Relaxed structures from a DFT study of As on Sb's site in GaSb (F-43m)

They can include metastable forms and reference structures, such as a clean host or a free molecule. Learned potentials proposed many of the starting structures, and made any amorphous part.

A periodic cell (AsGa27Sb26), relaxed in r2SCAN+rVV10:
54
Lattice="9.157 0 -9.157 0 9.157 -9.157 9.157 9.157 0" pbc="T T T"
Ga 9.235 9.231 -18.239
Ga 12.136 12.138 -18.242
As 10.683 10.688 -16.786
Sb 13.722 13.721 -16.794
Sb 16.81 16.808 -16.786
Ga 9.156 6.106 -15.259
Ga 6.107 9.156 -15.26
Ga 12.137 9.232 -15.335
Ga 9.226 12.141 -15.333
Ga 15.26 12.214 -15.26
Ga 12.214 15.261 -15.262
Sb 10.683 7.651 -13.756
Sb 7.648 10.685 -13.755
Sb 13.721 10.683 -13.751
Sb 10.68 13.723 -13.753
Sb 16.788 13.736 -13.735
Sb 13.737 16.789 -13.735
Ga 9.156 3.055 -12.208
Ga 6.108 6.107 -12.21
Ga 12.212 6.111 -12.208
Ga 3.056 9.157 -12.208
Ga 9.157 9.159 -12.212
Ga 12.214 12.217 -12.213
Sb 10.688 4.563 -10.669
Sb 7.632 7.635 -10.684
Sb 13.736 7.637 -10.681
Sb 4.56 10.686 -10.665
Sb 10.687 10.687 -10.688
Sb 16.807 10.682 -10.665
Sb 7.634 13.736 -10.683
Sb 13.739 13.738 -10.684
Sb 10.688 16.807 -10.663
Ga 6.108 3.056 -9.159
Ga 3.056 6.104 -9.159
Ga 9.156 6.103 -9.162
Ga 6.105 9.16 -9.16
Ga 12.209 9.163 -9.155
Ga 9.161 12.211 -9.157
Sb 7.647 4.564 -7.63
Sb 10.684 7.629 -7.633
Sb 4.559 7.653 -7.635
Sb 7.631 10.687 -7.631
Sb 13.74 10.686 -7.63
Sb 10.685 13.738 -7.63
Ga 3.053 3.054 -6.104
Ga 6.105 6.111 -6.107
Ga 9.162 9.161 -6.109
Sb 4.579 4.582 -4.579
Sb 7.635 7.635 -4.582
Sb 10.685 10.685 -4.576
Ga 6.105 3.054 -3.052
Ga 9.158 6.11 -3.052
Ga 6.108 9.156 -3.052
Ga 6.108 6.109 -0.002

A periodic cell (AsGa27Sb26, charge -2), relaxed in r2SCAN+rVV10:
54
Lattice="9.157 0 -9.157 0 9.157 -9.157 9.157 9.157 0" pbc="T T T"
Ga 9.229 9.211 -18.239
As 10.679 10.672 -16.792
Sb 13.69 13.698 -16.833
Sb 16.797 16.798 -16.793
Ga 12.089 9.194 -15.385
Ga 9.186 12.072 -15.373
Ga 6.108 9.15 -15.253
Ga 15.229 12.208 -15.283
Ga 12.198 15.229 -15.277
Ga 18.303 15.263 -15.257
Sb 13.693 10.662 -13.782
Sb 10.641 13.702 -13.783
Sb 10.684 7.655 -13.746
Sb 7.654 10.688 -13.739
Sb 16.779 13.723 -13.74
Sb 13.725 16.773 -13.745
Ga 9.153 3.061 -12.195
Ga 3.062 9.15 -12.203
Ga 9.146 9.15 -12.215
Ga 15.246 9.163 -12.227
Ga 12.195 12.212 -12.247
Ga 15.258 15.257 -12.215
Sb 7.642 7.62 -10.678
Sb 13.722 7.633 -10.695
Sb 4.579 10.688 -10.662
Sb 10.685 10.691 -10.691
Sb 16.806 10.668 -10.664
Sb 7.618 13.735 -10.7
Sb 13.733 13.725 -10.692
Sb 10.678 16.799 -10.67
Sb 10.703 4.567 -10.649
Ga 6.119 3.063 -9.16
Ga 3.061 6.109 -9.167
Ga 9.156 6.093 -9.158
Ga 6.106 9.15 -9.172
Ga 12.211 9.168 -9.16
Ga 9.155 12.222 -9.167
Ga 2.942 12.07 -9.128
Sb 7.665 4.568 -7.612
Sb 10.689 7.637 -7.629
Sb 4.574 7.659 -7.633
Sb 7.633 10.691 -7.636
Sb 13.751 10.693 -7.623
Sb 10.692 13.747 -7.624
Ga 3.059 3.061 -6.098
Ga 6.085 6.097 -6.135
Ga 9.158 9.168 -6.106
Sb 4.591 4.596 -4.567
Sb 7.622 7.634 -4.595
Sb 10.692 10.693 -4.562
Ga 6.086 3.025 -3.073
Ga 3.023 6.097 -3.072
Ga 9.147 6.103 -3.072
Ga 6.086 6.099 -0.013

A periodic cell (AsGa27Sb26, charge -1, net moment 1 μB), relaxed in r2SCAN+rVV10:
54
Lattice="9.157 0 -9.157 0 9.157 -9.157 9.157 9.157 0" pbc="T T T"
Ga 12.129 12.114 -18.254
Ga 9.243 9.233 -18.229
As 10.692 10.692 -16.78
Sb 13.714 13.718 -16.804
Sb 16.812 16.811 -16.786
Ga 12.121 9.223 -15.352
Ga 9.158 6.11 -15.255
Ga 6.114 9.16 -15.254
Ga 9.216 12.116 -15.345
Ga 15.254 12.216 -15.266
Ga 12.211 15.255 -15.262
Sb 13.714 10.68 -13.76
Sb 10.668 13.721 -13.76
Sb 10.689 7.658 -13.749
Sb 7.656 10.696 -13.746
Sb 16.79 13.735 -13.732
Sb 13.737 16.79 -13.735
Ga 9.16 3.06 -12.197
Ga 6.107 6.108 -12.209
Ga 12.197 6.105 -12.219
Ga 3.062 9.16 -12.2
Ga 9.151 9.157 -12.216
Ga 15.261 9.162 -12.213
Ga 12.209 12.219 -12.222
Sb 10.699 4.568 -10.656
Sb 7.639 7.632 -10.68
Sb 13.733 7.634 -10.687
Sb 4.571 10.695 -10.659
Sb 10.686 10.689 -10.689
Sb 16.812 10.678 -10.659
Sb 7.626 13.738 -10.689
Sb 13.741 13.736 -10.681
Sb 10.686 16.809 -10.661
Ga 6.117 3.06 -9.154
Ga 3.06 6.11 -9.157
Ga 9.155 6.099 -9.161
Ga 15.262 6.11 -9.158
Ga 6.102 9.156 -9.166
Ga 12.209 9.164 -9.158
Ga 9.157 12.214 -9.161
Sb 7.66 4.569 -7.617
Sb 10.687 7.632 -7.631
Sb 4.568 7.659 -7.628
Sb 7.632 10.687 -7.632
Sb 13.745 10.688 -7.627
Sb 10.688 13.742 -7.627
Ga 3.056 3.056 -6.101
Ga 6.095 6.104 -6.12
Ga 9.16 9.162 -6.106
Sb 4.586 4.589 -4.572
Sb 7.629 7.633 -4.585
Sb 10.687 10.688 -4.569
Ga 6.098 3.038 -3.061
Ga 9.157 6.11 -3.054

A periodic cell (AsGa64Sb63), relaxed in r2SCAN+rVV10:
128
Lattice="-12.2093 0 12.2093 0 12.2093 12.2093 -12.2093 12.2093 0" pbc="T T T"
Ga -6.104 6.106 0.003
Ga -3.04 6.092 3.05
Ga -6.102 3.051 3.051
Ga -9.158 6.108 3.051
Ga -12.213 9.161 3.056
Ga -6.118 9.169 3.05
Ga -15.259 12.206 3.055
Sb -4.576 4.578 4.578
Sb -7.63 7.632 4.578
Sb -10.681 10.708 4.553
Sb -13.712 13.737 4.553
Ga -6.105 0.002 6.105
Ga -9.158 3.051 6.107
Ga -3.041 3.051 6.092
Ga -12.207 6.106 6.105
Ga -6.104 6.104 6.105
Ga 0 6.093 6.093
Ga -15.262 9.157 6.104
Ga -9.159 9.169 6.092
Ga -3.054 9.156 6.105
Ga -12.213 12.206 6.1
Ga -6.116 12.209 6.093
Sb -7.631 4.577 7.633
Sb -10.679 7.631 7.631
Sb -4.579 7.63 7.63
Sb -13.736 10.683 7.63
Sb -7.631 10.682 7.628
Sb -16.787 13.737 7.63
Sb -10.683 13.735 7.623
Sb -13.736 16.787 7.628
Ga -12.213 3.055 9.16
Ga -6.116 3.051 9.168
Ga -15.262 6.104 9.157
Ga -9.159 6.092 9.169
Ga -3.054 6.105 9.156
Ga -18.314 9.157 9.156
Ga -12.209 9.156 9.156
Ga -6.104 9.156 9.155
Ga 0.001 9.17 9.17
Ga -21.363 12.206 9.16
Ga -15.263 12.21 9.156
Ga -9.158 12.21 9.154
Ga -3.039 12.211 9.17
Ga -12.209 15.26 9.154
Ga -6.105 15.259 9.156
Ga -9.159 18.315 9.156
Sb -10.681 4.552 10.707
Sb -13.736 7.631 10.682
Sb -7.631 7.628 10.682
Sb -16.787 10.683 10.682
Sb -10.682 10.682 10.682
Sb -4.575 10.681 10.682
Sb -19.864 13.738 10.706
Sb -13.736 13.736 10.682
Sb -7.631 13.733 10.683
Sb -16.79 16.787 10.682
Sb -10.685 16.787 10.683
Sb -13.736 19.843 10.681
Ga -15.259 3.055 12.206
Ga -12.213 6.1 12.206
Ga -6.116 6.094 12.209
Ga -21.363 9.159 12.207
Ga -15.263 9.156 12.21
Ga -9.158 9.154 12.21
Ga -3.039 9.17 12.21
Ga -18.319 12.207 12.206
Ga -12.21 12.209 12.208
Ga -6.101 12.209 12.209
Ga -15.264 15.26 12.209
Ga -9.157 15.262 12.209
Ga -12.21 18.318 12.209
Ga -24.337 12.289 12.29
Ga -21.446 15.182 12.29
Sb -13.711 4.552 13.736
Sb -16.787 7.631 13.739
Sb -10.684 7.623 13.734
Sb -19.865 10.708 13.736
Sb -13.736 10.682 13.736
Sb -7.63 10.683 13.733
As -22.893 13.737 13.735
Sb -16.794 13.735 13.735
Sb -10.683 13.734 13.735
Sb -4.572 13.735 13.735
Sb -19.863 16.764 13.733
Sb -13.735 16.787 13.733
Sb -7.631 16.787 13.737
Sb -16.788 19.84 13.732
Sb -10.684 19.846 13.735
Sb -13.71 22.917 13.733
Ga -21.446 12.291 15.181
Ga -24.338 15.183 15.183
Ga -12.209 9.154 15.26
Ga -6.104 9.156 15.26
Ga -15.265 12.21 15.26
Ga -9.157 12.209 15.261
Ga -18.318 15.264 15.264
Ga -12.21 15.261 15.261
Ga -21.364 18.31 15.264
Ga -15.262 18.315 15.259
Sb -13.736 7.628 16.786
Sb -16.79 10.681 16.787
Sb -10.685 10.683 16.788
Sb -19.864 13.733 16.764
Sb -13.735 13.733 16.787
Sb -7.631 13.736 16.787
Sb -22.894 16.765 16.764
Sb -16.786 16.788 16.787
Sb -10.681 16.787 16.787
Sb -19.84 19.841 16.787
Sb -13.736 19.838 16.788
Sb -16.79 22.892 16.788
Ga -9.159 9.156 18.314
Ga -12.21 12.209 18.318
Ga -21.364 15.265 18.31
Ga -15.263 15.259 18.314
Ga -18.315 18.313 18.313
Sb -13.736 10.681 19.843
Sb -16.788 13.731 19.84
Sb -10.683 13.735 19.846
Sb -19.84 16.788 19.841
Sb -13.736 16.788 19.837
Sb -22.895 19.84 19.839
Sb -16.788 19.838 19.839
Sb -19.839 22.892 19.838
Sb -13.71 13.734 22.918
Sb -16.79 16.788 22.891
Sb -19.839 19.838 22.891
Sb -22.893 22.916 22.917

A periodic cell (AsGa27Sb26), relaxed in HSE06:
54
Lattice="9.157 0 -9.157 0 9.157 -9.157 9.157 9.157 0" pbc="T T T"
Ga 9.235 9.231 -18.239
Ga 12.136 12.138 -18.242
As 10.683 10.688 -16.786
Sb 13.722 13.721 -16.794
Sb 16.81 16.808 -16.786
Ga 9.156 6.106 -15.259
Ga 6.107 9.156 -15.26
Ga 12.137 9.232 -15.335
Ga 9.226 12.141 -15.333
Ga 15.26 12.214 -15.26
Ga 12.214 15.261 -15.262
Sb 10.683 7.651 -13.756
Sb 7.648 10.685 -13.755
Sb 13.721 10.683 -13.751
Sb 10.68 13.723 -13.753
Sb 16.788 13.736 -13.735
Sb 13.737 16.789 -13.735
Ga 9.156 3.055 -12.208
Ga 6.108 6.107 -12.21
Ga 12.212 6.111 -12.208
Ga 3.056 9.157 -12.208
Ga 9.157 9.159 -12.212
Ga 12.214 12.217 -12.213
Sb 10.688 4.563 -10.669
Sb 7.632 7.635 -10.684
Sb 13.736 7.637 -10.681
Sb 4.56 10.686 -10.665
Sb 10.687 10.687 -10.688
Sb 16.807 10.682 -10.665
Sb 7.634 13.736 -10.683
Sb 13.739 13.738 -10.684
Sb 10.688 16.807 -10.663
Ga 6.108 3.056 -9.159
Ga 3.056 6.104 -9.159
Ga 9.156 6.103 -9.162
Ga 6.105 9.16 -9.16
Ga 12.209 9.163 -9.155
Ga 9.161 12.211 -9.157
Sb 7.647 4.564 -7.63
Sb 10.684 7.629 -7.633
Sb 4.559 7.653 -7.635
Sb 7.631 10.687 -7.631
Sb 13.74 10.686 -7.63
Sb 10.685 13.738 -7.63
Ga 3.053 3.054 -6.104
Ga 6.105 6.111 -6.107
Ga 9.162 9.161 -6.109
Sb 4.579 4.582 -4.579
Sb 7.635 7.635 -4.582
Sb 10.685 10.685 -4.576
Ga 6.105 3.054 -3.052
Ga 9.158 6.11 -3.052
Ga 6.108 9.156 -3.052
Ga 6.108 6.109 -0.002

A periodic cell (AsGa27Sb26, charge -2), relaxed in HSE06:
54
Lattice="9.157 0 -9.157 0 9.157 -9.157 9.157 9.157 0" pbc="T T T"
Ga 9.234 9.216 -18.234
As 10.683 10.676 -16.789
Sb 13.69 13.7 -16.833
Sb 16.799 16.802 -16.794
Ga 12.089 9.194 -15.387
Ga 9.187 12.067 -15.372
Ga 9.15 6.11 -15.253
Ga 15.232 12.208 -15.282
Ga 12.2 15.229 -15.274
Ga 6.115 9.153 -15.248
Sb 13.693 10.662 -13.783
Sb 10.64 13.702 -13.784
Sb 10.687 7.659 -13.747
Sb 7.654 10.697 -13.739
Sb 16.781 13.723 -13.741
Sb 13.725 16.779 -13.745
Ga 9.158 3.062 -12.19
Ga 9.141 9.147 -12.222
Ga 3.066 9.153 -12.196
Ga 15.248 9.162 -12.226
Ga 12.195 12.21 -12.245
Ga 15.259 15.257 -12.214
Sb 7.641 7.623 -10.679
Sb 13.723 7.63 -10.699
Sb 4.579 10.696 -10.662
Sb 10.679 10.687 -10.693
Sb 16.805 10.671 -10.664
Sb 7.612 13.736 -10.706
Sb 13.733 13.725 -10.691
Sb 10.677 16.803 -10.67
Sb 10.705 4.568 -10.649
Ga 6.123 3.063 -9.155
Ga 3.063 6.112 -9.165
Ga 9.153 6.086 -9.162
Ga 6.098 9.147 -9.176
Ga 12.212 9.163 -9.162
Ga 9.15 12.221 -9.17
Ga 2.945 12.065 -9.127
Sb 7.666 4.57 -7.609
Sb 10.684 7.634 -7.634
Sb 4.573 7.661 -7.63
Sb 7.628 10.686 -7.64
Sb 13.748 10.692 -7.624
Sb 10.688 13.748 -7.629
Ga 3.06 3.063 -6.096
Ga 6.082 6.093 -6.136
Ga 9.156 9.162 -6.105
Sb 4.591 4.598 -4.566
Sb 7.618 7.63 -4.594
Sb 10.69 10.691 -4.565
Ga 6.084 3.018 -3.075
Ga 3.021 6.093 -3.074
Ga 9.151 6.099 -3.069
Ga 6.09 6.097 -0.01

A periodic cell (AsGa27Sb26, charge -1, net moment 1 μB), relaxed in HSE06:
54
Lattice="9.157 0 -9.157 0 9.157 -9.157 9.157 9.157 0" pbc="T T T"
Ga 12.13 12.102 -18.258
Ga 9.247 9.233 -18.224
As 10.693 10.694 -16.78
Sb 13.71 13.718 -16.813
Sb 16.808 16.813 -16.787
Ga 12.119 9.222 -15.356
Ga 9.158 6.112 -15.254
Ga 9.213 12.102 -15.345
Ga 15.25 12.217 -15.268
Ga 12.213 15.248 -15.261
Ga 6.121 9.162 -15.247
Sb 13.713 10.678 -13.762
Sb 10.66 13.719 -13.764
Sb 10.691 7.66 -13.75
Sb 7.655 10.705 -13.744
Sb 16.79 13.735 -13.734
Sb 13.734 16.792 -13.738
Ga 9.164 3.062 -12.193
Ga 6.107 6.108 -12.209
Ga 3.069 9.16 -12.193
Ga 9.149 9.157 -12.22
Ga 15.262 9.163 -12.211
Ga 6.097 12.188 -12.218
Ga 12.207 12.219 -12.226
Sb 10.705 4.57 -10.655
Sb 7.639 7.633 -10.679
Sb 13.733 7.634 -10.687
Sb 4.573 10.703 -10.66
Sb 10.683 10.689 -10.691
Sb 16.813 10.681 -10.658
Sb 7.622 13.738 -10.695
Sb 13.738 13.735 -10.683
Sb 10.683 16.813 -10.663
Ga 6.121 3.063 -9.15
Ga 3.062 6.113 -9.157
Ga 9.156 6.094 -9.159
Ga 6.098 9.156 -9.168
Ga 12.211 9.164 -9.157
Ga 9.155 12.217 -9.163
Sb 7.659 4.571 -7.61
Sb 10.686 7.632 -7.631
Sb 4.568 7.661 -7.626
Sb 7.628 10.688 -7.634
Sb 13.746 10.689 -7.625
Sb 10.687 13.744 -7.629
Ga 3.058 3.057 -6.098
Ga 6.094 6.104 -6.117
Ga 9.161 9.162 -6.105
Sb 4.587 4.588 -4.571
Sb 7.629 7.634 -4.584
Sb 10.689 10.688 -4.567
Ga 3.042 6.104 -3.062
Ga 9.159 6.108 -3.052
Ga 6.108 6.107 0

A periodic cell (AsGa27Sb26), relaxed in DD-RSH-CAM:
54
Lattice="9.157 0 -9.157 0 9.157 -9.157 9.157 9.157 0" pbc="T T T"
Ga 9.235 9.231 -18.239
Ga 12.136 12.138 -18.242
As 10.683 10.688 -16.786
Sb 13.722 13.721 -16.794
Sb 16.81 16.808 -16.786
Ga 9.156 6.106 -15.259
Ga 6.107 9.156 -15.26
Ga 12.137 9.232 -15.335
Ga 9.226 12.141 -15.333
Ga 15.26 12.214 -15.26
Ga 12.214 15.261 -15.262
Sb 10.683 7.651 -13.756
Sb 7.648 10.685 -13.755
Sb 13.721 10.683 -13.751
Sb 10.68 13.723 -13.753
Sb 16.788 13.736 -13.735
Sb 13.737 16.789 -13.735
Ga 9.156 3.055 -12.208
Ga 6.108 6.107 -12.21
Ga 12.212 6.111 -12.208
Ga 3.056 9.157 -12.208
Ga 9.157 9.159 -12.212
Ga 12.214 12.217 -12.213
Sb 10.688 4.563 -10.669
Sb 7.632 7.635 -10.684
Sb 13.736 7.637 -10.681
Sb 4.56 10.686 -10.665
Sb 10.687 10.687 -10.688
Sb 16.807 10.682 -10.665
Sb 7.634 13.736 -10.683
Sb 13.739 13.738 -10.684
Sb 10.688 16.807 -10.663
Ga 6.108 3.056 -9.159
Ga 3.056 6.104 -9.159
Ga 9.156 6.103 -9.162
Ga 6.105 9.16 -9.16
Ga 12.209 9.163 -9.155
Ga 9.161 12.211 -9.157
Sb 7.647 4.564 -7.63
Sb 10.684 7.629 -7.633
Sb 4.559 7.653 -7.635
Sb 7.631 10.687 -7.631
Sb 13.74 10.686 -7.63
Sb 10.685 13.738 -7.63
Ga 3.053 3.054 -6.104
Ga 6.105 6.111 -6.107
Ga 9.162 9.161 -6.109
Sb 4.579 4.582 -4.579
Sb 7.635 7.635 -4.582
Sb 10.685 10.685 -4.576
Ga 6.105 3.054 -3.052
Ga 9.158 6.11 -3.052
Ga 6.108 9.156 -3.052
Ga 6.108 6.109 -0.002

A periodic cell (AsGa27Sb26, charge -2), relaxed in DD-RSH-CAM:
54
Lattice="9.157 0 -9.157 0 9.157 -9.157 9.157 9.157 0" pbc="T T T"
Ga 9.233 9.217 -18.235
As 10.682 10.673 -16.79
Sb 13.689 13.698 -16.836
Sb 16.8 16.804 -16.796
Ga 12.09 9.197 -15.386
Ga 9.19 12.065 -15.373
Ga 9.147 6.109 -15.255
Ga 6.114 9.152 -15.25
Ga 15.23 12.208 -15.282
Ga 12.2 15.227 -15.274
Sb 13.693 10.66 -13.783
Sb 10.638 13.7 -13.785
Sb 10.688 7.658 -13.75
Sb 7.653 10.698 -13.741
Sb 16.781 13.722 -13.741
Sb 13.724 16.78 -13.746
Ga 9.156 3.061 -12.19
Ga 9.144 9.15 -12.22
Ga 3.064 9.151 -12.197
Ga 15.247 9.162 -12.226
Ga 12.195 12.211 -12.247
Ga 15.257 15.255 -12.216
Sb 7.639 7.621 -10.68
Sb 13.724 7.631 -10.698
Sb 4.577 10.697 -10.662
Sb 10.682 10.689 -10.692
Sb 16.805 10.668 -10.664
Sb 7.613 13.738 -10.705
Sb 13.732 13.724 -10.691
Sb 10.674 16.804 -10.669
Sb 10.705 4.566 -10.649
Ga 6.123 3.063 -9.157
Ga 3.062 6.111 -9.167
Ga 9.156 6.087 -9.159
Ga 6.101 9.149 -9.174
Ga 12.212 9.164 -9.162
Ga 9.151 12.223 -9.17
Ga 2.944 12.063 -9.123
Sb 7.666 4.568 -7.608
Sb 10.686 7.635 -7.631
Sb 4.57 7.66 -7.63
Sb 7.63 10.689 -7.638
Sb 13.748 10.693 -7.625
Sb 10.688 13.749 -7.628
Ga 3.059 3.062 -6.097
Ga 6.085 6.095 -6.134
Ga 9.157 9.163 -6.104
Sb 4.589 4.599 -4.568
Sb 7.619 7.632 -4.593
Sb 10.69 10.692 -4.564
Ga 6.086 3.02 -3.073
Ga 3.022 6.095 -3.072
Ga 9.151 6.099 -3.07
Ga 6.09 6.097 -0.01

A periodic cell (AsGa27Sb26, charge -1, net moment 1 μB), relaxed in DD-RSH-CAM:
54
Lattice="9.157 0 -9.157 0 9.157 -9.157 9.157 9.157 0" pbc="T T T"
Ga 12.129 12.101 -18.254
Ga 9.247 9.234 -18.224
As 10.693 10.692 -16.78
Sb 13.71 13.718 -16.814
Sb 16.81 16.814 -16.79
Ga 12.119 9.225 -15.356
Ga 9.157 6.112 -15.255
Ga 9.217 12.101 -15.346
Ga 15.249 12.217 -15.268
Ga 12.213 15.246 -15.261
Ga 6.12 9.161 -15.248
Sb 10.692 7.66 -13.752
Sb 13.713 10.676 -13.762
Sb 10.659 13.719 -13.764
Sb 7.655 10.706 -13.746
Sb 16.79 13.734 -13.734
Sb 13.734 16.792 -13.738
Ga 9.163 3.062 -12.193
Ga 6.106 6.107 -12.21
Ga 3.067 9.159 -12.193
Ga 9.15 9.158 -12.22
Ga 15.262 9.163 -12.211
Ga 6.098 12.189 -12.217
Ga 12.207 12.219 -12.227
Sb 10.706 4.568 -10.655
Sb 7.639 7.632 -10.68
Sb 13.733 7.635 -10.686
Sb 4.571 10.705 -10.66
Sb 10.685 10.69 -10.69
Sb 16.813 10.678 -10.658
Sb 7.623 13.739 -10.694
Sb 13.738 13.735 -10.683
Sb 10.681 16.813 -10.662
Ga 6.121 3.062 -9.152
Ga 3.061 6.113 -9.158
Ga 9.157 6.094 -9.158
Ga 6.099 9.157 -9.167
Ga 12.211 9.164 -9.156
Ga 9.155 12.217 -9.163
Sb 7.659 4.569 -7.609
Sb 10.688 7.632 -7.63
Sb 4.566 7.661 -7.625
Sb 7.629 10.688 -7.633
Sb 13.747 10.689 -7.626
Sb 10.687 13.744 -7.629
Ga 3.058 3.057 -6.099
Ga 6.095 6.105 -6.116
Ga 9.161 9.163 -6.104
Sb 4.586 4.588 -4.571
Sb 7.629 7.635 -4.584
Sb 10.689 10.688 -4.567
Ga 3.043 6.105 -3.061
Ga 9.159 6.108 -3.053
Ga 6.108 6.107 0
